Relaxed structures: Be2SSe

Hydrostatic pressure was applied to Be2SSe. The atoms and the lattice relaxed at each pressure.

Be2SSe (I-42d), relaxed in PBEsol (GPAW):
{"group": "I-42d", "cell": {"a": 4.995, "c": 9.982}, "sites": [["Be", "8d", 0.2315, 0.75, 0.625], ["S", "4b", 0, 0, 0.5], ["Se", "4a", 0, 0, 0]]}

Be2SSe (I-42d), relaxed in LDA (Quantum ESPRESSO):
{"group": "I-42d", "cell": {"a": 4.937, "c": 9.866}, "sites": [["Be", "8d", 0.2313, 0.75, 0.625], ["S", "4b", 0, 0, 0.5], ["Se", "4a", 0, 0, 0]]}

Be2SSe (I-42d), at 5 GPa, relaxed in r2SCAN (VASP):
{"group": "I-42d", "cell": {"a": 4.934, "c": 9.863}, "sites": [["Be", "8d", 0.2316, 0.75, 0.625], ["S", "4b", 0, 0, 0.5], ["Se", "4a", 0, 0, 0]]}

Be2SSe (I-42d), at 5 GPa, relaxed in PBEsol (GPAW):
{"group": "I-42d", "cell": {"a": 4.91, "c": 9.813}, "sites": [["Be", "8d", 0.2313, 0.75, 0.625], ["S", "4b", 0, 0, 0.5], ["Se", "4a", 0, 0, 0]]}

Be2SSe (I-42d), at 5 GPa, relaxed in LDA (Quantum ESPRESSO):
{"group": "I-42d", "cell": {"a": 4.857, "c": 9.708}, "sites": [["Be", "8d", 0.2311, 0.75, 0.625], ["S", "4b", 0, 0, 0.5], ["Se", "4a", 0, 0, 0]]}

Be2SSe (I-42d), at 10 GPa, relaxed in r2SCAN (VASP):
{"group": "I-42d", "cell": {"a": 4.863, "c": 9.721}, "sites": [["Be", "8d", 0.2313, 0.75, 0.625], ["S", "4b", 0, 0, 0.5], ["Se", "4a", 0, 0, 0]]}

Be2SSe (I-42d), at 10 GPa, relaxed in PBEsol (GPAW):
{"group": "I-42d", "cell": {"a": 4.839, "c": 9.674}, "sites": [["Be", "8d", 0.2311, 0.75, 0.625], ["S", "4b", 0, 0, 0.5], ["Se", "4a", 0, 0, 0]]}

Be2SSe (I-42d), at 10 GPa, relaxed in LDA (Quantum ESPRESSO):
{"group": "I-42d", "cell": {"a": 4.79, "c": 9.575}, "sites": [["Be", "8d", 0.2309, 0.75, 0.625], ["S", "4b", 0, 0, 0.5], ["Se", "4a", 0, 0, 0]]}

Be2SSe (I-42d), at 15 GPa, relaxed in r2SCAN (VASP):
{"group": "I-42d", "cell": {"a": 4.802, "c": 9.599}, "sites": [["Be", "8d", 0.2311, 0.75, 0.625], ["S", "4b", 0, 0, 0.5], ["Se", "4a", 0, 0, 0]]}

Be2SSe (I-42d), at 15 GPa, relaxed in PBEsol (GPAW):
{"group": "I-42d", "cell": {"a": 4.779, "c": 9.554}, "sites": [["Be", "8d", 0.2309, 0.75, 0.625], ["S", "4b", 0, 0, 0.5], ["Se", "4a", 0, 0, 0]]}

Be2SSe (I-42d), at 15 GPa, relaxed in LDA (Quantum ESPRESSO):
{"group": "I-42d", "cell": {"a": 4.733, "c": 9.461}, "sites": [["Be", "8d", 0.2307, 0.75, 0.625], ["S", "4b", 0, 0, 0.5], ["Se", "4a", 0, 0, 0]]}
